Relaxed structures: Sr3BiS4

One point defect at a time was put into Sr3BiS4: S vacancy (next to 1 Bi and 5 Sr); H interstitial. The perfect cell has 32 atoms. Its lattice was held, and the atoms relaxed.

Sr3BiS4 (I4/mmm), relaxed in PBEsol:
{"group": "I4/mmm", "cell": {"a": 5.993, "c": 11.738}, "sites": [["Bi", "2b", 0, 0, 0.5], ["S", "4c", 0, 0.5, 0], ["S", "4e", 0, 0, 0.2536], ["Sr", "2a", 0, 0, 0], ["Sr", "4d", 0, 0.5, 0.25]]}

A neutral S vacancy (next to 1 Bi and 5 Sr) in Sr3BiS4 (I4/mmm), 32-atom cell, relaxed in r2SCAN:
{"group": "I4mm", "cell": {"a": 8.579, "c": 23.739}, "sites": [["Bi", "2a", 0, 0, 0.1501], ["Bi", "2a", 0, 0, 0.759], ["Bi", "4b", 0, 0.5, 0.004], ["S", "2a", 0, 0, 0.3822], ["S", "2a", 0, 0, 0.6291], ["S", "2a", 0, 0, 0.8779], ["S", "4b", 0, 0.5, 0.1216], ["S", "4b", 0, 0.5, 0.3813], ["S", "8c", 0.2308, 0.2308, 0.7538], ["S", "8c", 0.25, 0.25, 0.0029], ["Sr", "2a", 0, 0, 0.0047], ["Sr", "2a", 0, 0, 0.5028], ["Sr", "4b", 0, 0.5, 0.2517], ["Sr", "8c", 0.2413, 0.2413, 0.63], ["Sr", "8c", 0.2445, 0.2445, 0.3758]]}

A neutral S vacancy (next to 1 Bi and 5 Sr) in Sr3BiS4 (I4/mmm), 32-atom cell, relaxed in PBEsol:
{"group": "I4mm", "cell": {"a": 8.476, "c": 23.476}, "sites": [["Bi", "2a", 0, 0, 0.157], ["Bi", "2a", 0, 0, 0.7587], ["Bi", "4b", 0, 0.5, 0.0031], ["S", "2a", 0, 0, 0.3822], ["S", "2a", 0, 0, 0.6297], ["S", "2a", 0, 0, 0.8789], ["S", "4b", 0, 0.5, 0.1219], ["S", "4b", 0, 0.5, 0.3806], ["S", "8c", 0.2321, 0.2321, 0.7533], ["S", "8c", 0.2498, 0.2498, 0.0028], ["Sr", "2a", 0, 0, 0.0056], ["Sr", "2a", 0, 0, 0.5028], ["Sr", "4b", 0, 0.5, 0.2511], ["Sr", "8c", 0.2416, 0.2416, 0.6295], ["Sr", "8c", 0.245, 0.245, 0.3756]]}

A neutral H interstitial in Sr3BiS4 (I4/mmm), 32-atom cell, relaxed in r2SCAN:
33
Lattice="6.0663 -6.0663 0 6.0663 6.0663 0 -6.0663 0 11.8695" pbc="T T T"
Sr 6.104 -0.038 0.021
Bi 8.913 -2.847 0.558
H 7.694 -1.627 1.389
S 3.07 -3.07 2.899
Sr 6.132 -3.024 2.878
Sr 3.036 -0.06 2.949
Sr 9.09 -0.066 2.878
Sr 6.126 3.03 2.949
S 0.003 -0.003 3.017
S 6.047 0.019 3.084
S 3.172 2.894 3.178
Sr 3.054 -3.054 5.909
S 0.015 -3.032 5.925
S 6.083 -3.027 5.906
Bi -0.008 0.008 5.913
S 3.032 -0.015 5.925
Bi 6.064 0.002 5.921
S 9.093 -0.017 5.906
Sr 3.039 3.028 6.013
S -0.003 0.003 8.817
S 6.068 -0.002 8.834
Sr 0.028 -3.032 8.88
S 3.013 -3.013 8.875
Sr 3.032 -0.028 8.88
Sr -3.034 0.066 8.918
Sr -0.066 3.034 8.918
S 3.002 3.064 8.932
Bi 2.999 3.067 11.744
S -0.349 -3.062 11.768
S 3.062 0.349 11.768
S -3.006 -0.118 11.864
S 0.118 3.006 11.864
Sr 0.004 6.062 11.855

A neutral H interstitial in Sr3BiS4 (I4/mmm), 32-atom cell, relaxed in PBEsol:
33
Lattice="5.9934 -5.9934 0 5.9934 5.9934 0 -5.9934 0 11.7379" pbc="T T T"
S 3.019 -0.065 0.005
Sr 6.04 -0.047 0.033
S 6.059 2.975 0.005
Bi 8.81 -2.817 0.436
H 7.587 -1.593 1.371
S 3.034 -3.034 2.857
Sr 6.073 -2.981 2.851
Sr 3.002 -0.055 2.927
Sr 8.974 -0.079 2.851
Sr 6.048 2.991 2.927
S 0.002 -0.002 2.98
S 5.973 0.02 3.045
S 3.127 2.866 3.102
Sr 3.02 -3.02 5.848
S 6.01 -2.985 5.844
Bi -0.007 0.007 5.845
S 8.979 -0.017 5.844
S 0.018 -3.002 5.864
S 3.002 -0.018 5.864
Bi 5.993 0 5.868
Sr 3.005 2.989 5.926
S -0.001 0.001 8.74
Sr 0.02 -2.995 8.783
S 2.978 -2.978 8.809
Sr 2.995 -0.02 8.783
S 5.998 -0.005 8.752
Sr -2.993 0.054 8.816
Sr -0.054 2.993 8.816
S 2.968 3.025 8.826
S -0.313 -3.035 11.649
S 3.035 0.313 11.649
Bi 2.952 3.041 11.629
Sr 0.006 5.988 11.73
